Crystal record: Ta2Nb2C3 (C2/m)

The starting structure is a calculated one from the Alexandria database (agm005551578).

r2SCAN: meta-GGA DFT (VASP), gave the structure
RPA@r2SCAN: random-phase approximation (VASP), at the r2SCAN geometry
PET-MAD-S 1.6: machine-learned potential, relaxed for itself

Computing times, on virtual CPUs of a shared Intel Xeon server
Method | k-points | One run
r2SCAN (VASP) | 12×12×7 | not given
r2SCAN (GPAW) | 12×12×7 | 5.5 min on 8 CPUs
MVS (VASP) | 12×12×7 | not given
RPA@r2SCAN (VASP) | n/a | not given
PET-MAD-S 1.6 | n/a | under 1 s on 1 CPU
PBEsol+DMFT (w2dynamics) | 12×12×6 | not given
One run is the wall time to compute the 7-atom cell from scratch, at fixed geometry with those k-points, plus any analysis of its bands, orbitals and charges, which differs between methods. The RPA's time for a cell covers about twenty starts of its program, on the primitive cell and several k-meshes, which count as one run. DMFT's k-points and times are for primitive cells, which can have fewer atoms, and one run covers its bands and all the iterations of its loop.

The formation energy's elemental references include diamond-cubic C. The RPA's numerical error is about 5 meV per atom in a crystal with a clear gap and 15 in one without, or at times three times that, so it doesn't resolve smaller differences. The density of states is a broadened average over interpolated bands, and can be 20% or more from the value at the Fermi level itself.

data_Ta2Nb2C3
_symmetry_space_group_name_H-M 'C2/m'
_symmetry_Int_Tables_number 12
_cell_length_a 10.39
_cell_length_b 3.141
_cell_length_c 5.44
_cell_angle_alpha 90
_cell_angle_beta 100.07
_cell_angle_gamma 90
loop_
_atom_site_label
_atom_site_fract_x
_atom_site_fract_y
_atom_site_fract_z
C1 0 0 0
C2 0.7477 0 0.2456
Nb1 0.1305 0 0.3718
Ta1 0.3741 0 0.1178

Formation energy (eV/atom): r2SCAN gives −0.739, RPA@r2SCAN gives −0.712, PET-MAD-S 1.6 gives −0.736
Volume per atom (Å³): r2SCAN gives 12.49, PET-MAD-S 1.6 gives 12.53
Bulk modulus (GPa): PET-MAD-S 1.6 gives 224
Density of states at E_F (states/eV per atom): r2SCAN gives 0.35

It has no band gap in r2SCAN, and the states at the Fermi level are mainly Nb d and Ta d. Dynamical mean-field theory (PBEsol+DMFT in w2dynamics; U = 3 eV and J = 0.48 eV on Nb d) describes the paramagnet at 600 K. Such results depend on U and J. The paramagnet is a Fermi liquid. It has a mass enhancement of 1.1 and no large unscreened d moment.

At 0 K, PET-MAD-S 1.6 finds no imaginary vibration in a supercell of 56 atoms.